Computed properties of MoPtCo (Cmmm)

MoPtCo was built from MoPtAl (Cmmm; itself made from TiAl2 by substitution) by replacing Al by Co.

How was it computed?
r2SCAN: meta-GGA DFT (our DFT code), gave the structure
HSE06: hybrid DFT (our DFT code), relaxed for itself
PBEsol: plane-wave DFT (our DFT code), relaxed for itself

Computing times, on virtual CPUs of a shared AMD EPYC server
Method | k-points | One run
r2SCAN (our DFT code) | 10×10×9 | 70 s on 1 CPU
r2SCAN (VASP) | 10×10×9 | not given
PBEsol (our DFT code) | 10×10×9 | 47 s on 1 CPU
OFR2 (VASP) | 10×10×9 | not given
r2SCAN (our DFT code, second run) | 10×10×9 | 45 s on 1 CPU
HISS+SOC (our DFT code) | 8×8×7 | 3 min on 16 CPUs
HSE06 (our DFT code) | 8×8×7 | 43 s on 6 CPUs
One run is the wall time to compute the 6-atom cell from scratch, at fixed geometry with those k-points, plus any analysis of its bands, orbitals and charges, which differs between methods.

The properties listed below are for a state with no moment on Co. HSE06 tends to make a metal's bands too wide and its moments too large, so a GGA is often nearer to measurement. The density of states is a broadened average over interpolated bands, and can be 20% or more from the value at the Fermi level itself.

Where are the atoms?
data_MoPtCo
_symmetry_space_group_name_H-M 'Cmmm'
_symmetry_Int_Tables_number 65
_cell_length_a 3.791
_cell_length_b 11.351
_cell_length_c 3.792
_cell_angle_alpha 90
_cell_angle_beta 90
_cell_angle_gamma 90
loop_
_atom_site_label
_atom_site_fract_x
_atom_site_fract_y
_atom_site_fract_z
Co1 0 0.328 0.5
Mo1 0 0.1755 0
Pt1 0 0.5 0
Pt2 0 0 0.5

What does the calculation predict?
Property | Method and value
Formation energy (eV/atom) | r2SCAN gives 0.015, HSE06 gives 0.211, PBEsol gives −0.097
Volume per atom (Å³) | r2SCAN gives 13.60, HSE06 gives 13.41, PBEsol gives 13.40
Bulk modulus (GPa) | PBEsol gives 286
Density of states at E_F (states/eV per atom) | r2SCAN gives 1.05, HSE06 gives 0.68, PBEsol gives 1.14

It has no band gap in r2SCAN, and the states at the Fermi level are mainly Co d and Mo d. It has none in HISS+SOC or HSE06 either. The force field EAM has no result, as it relaxes the crystal to another structure.

What is known of its stability?
At 0 K, PBEsol finds no imaginary vibration at the zone centre, though the machine-learned potential SevenNet-l3i5 finds it unstable, with imaginary vibration in a supercell of 48 atoms (down to 47i cm⁻¹).